Crystal record: MnCa4S5 (P-6m2)

MnCa4S5 was modelled from MnZn4S5 (P3m1) by replacing Zn by Ca.

Structure relaxed by PBE in the program Quantum ESPRESSO. Also run on that structure: PBEsol (GPAW). Relaxed separately: the machine-learned potential SevenNet-l3i5.

Computing times, on virtual CPUs of a shared server
Method | k-points | One run
PBE (Quantum ESPRESSO) | 6×6×1 | 5.1 min on 16 CPUs
PBEsol (GPAW) | 6×6×1 | not given
SevenNet-l3i5 | n/a | under 1 s on 1 CPU
One run is the wall time to compute the 20-atom cell from scratch, at fixed geometry with those k-points, plus any analysis of its bands, orbitals and charges, which differs between methods.

The cell's proportions changed by 40% as it relaxed. A machine-learned potential finds that this structure, once disturbed, distorts and gains at least 19 meV per atom. The formation energy's elemental references include antiferromagnetic fcc Mn and the S8 molecule. The spins were started parallel, and another order may lie lower.

The crystal is hexagonal, P-6m2 (No. 187), with a = 4.735 Å, c = 27.704 Å. Its sites are S 2i (2/3, 1/3, 0.4033), 2i (2/3, 1/3, 0.2046), 1e (2/3, 1/3, 0), 2g (0, 0, 0.3095), 2g (0, 0, 0.1027), 1b (0, 0, 1/2); Mn 2g (0, 0, 0.4038); Ca 2i (2/3, 1/3, 0.3067), 2i (2/3, 1/3, 0.1024), 1f (2/3, 1/3, 1/2), 2g (0, 0, 0.2055), 1a (0, 0, 0). Ca has 5 S at 2.68 to 2.88 Å; Mn has 5 S at 2.61 to 2.73 Å.

Property | Method and value
Band gap (eV) | PBE gives 0.95, PBEsol gives 0.83
Formation energy (eV/atom) | PBE gives −1.708, SevenNet-l3i5 gives −1.690
Spin moment per atom (μB) | PBE gives 0.50, PBEsol gives 0.50
Volume per atom (Å³) | PBE gives 26.90, SevenNet-l3i5 gives 26.91

In PBE the valence edge is mainly S p and Mn d; the conduction edge is mainly Mn d.

At 0 K, SevenNet-l3i5 finds almost no stiffness against one strain.